Cubic AuInGa4Se8 from first principles

This crystal was modelled from AuInCr4S8 (F-43m; itself made from CdCr2S4 by substitution) by replacing S by Se, then replacing Cr by Ga.

Structure relaxed by PBEsol in a DFT program. Relaxed separately: the machine-learned potential MACE-MPA-0.

Computing times, on virtual CPUs of a shared Intel Xeon (Granite Rapids) server
Method | k-points | One run
PBEsol | 5×5×5 | 2.3 min on 1 CPU
r2SCAN | 5×5×5 | 62 s on 1 CPU
HSE06 | 3×3×3 | 4.1 min on 2 CPUs
MACE-MPA-0 | n/a | under 1 s on 1 CPU
One run is the wall time to compute the 14-atom cell from scratch, at fixed geometry with those k-points, plus any analysis of its bands, orbitals and charges, which differs between methods.

A machine-learned potential finds that this structure, once disturbed, distorts and gains at least 56 meV per atom. The density of states is a broadened average over interpolated bands, and can be 20% or more from the value at the Fermi level itself.

data_AuInGa4Se8
_symmetry_space_group_name_H-M 'F-43m'
_symmetry_Int_Tables_number 216
_cell_length_a 10.87
_cell_length_b 10.87
_cell_length_c 10.87
_cell_angle_alpha 90
_cell_angle_beta 90
_cell_angle_gamma 90
loop_
_atom_site_label
_atom_site_fract_x
_atom_site_fract_y
_atom_site_fract_z
Se1 0.1386 0.1386 0.3614
Se2 0.1156 0.1156 0.8844
Ga1 0.1186 0.1186 0.1186
In1 0 0 0.5
Au1 0.25 0.25 0.75

At 0 K, MACE-MPA-0 finds almost no stiffness against one strain.

Property | Method and value
Formation energy (eV/atom) | PBEsol gives −0.398, MACE-MPA-0 gives −0.407
Volume per atom (Å³) | PBEsol gives 22.94, MACE-MPA-0 gives 23.95
Density of states within 0.4 eV of E_F (states/eV per atom) | PBEsol gives 0.08

It has no band gap in PBEsol.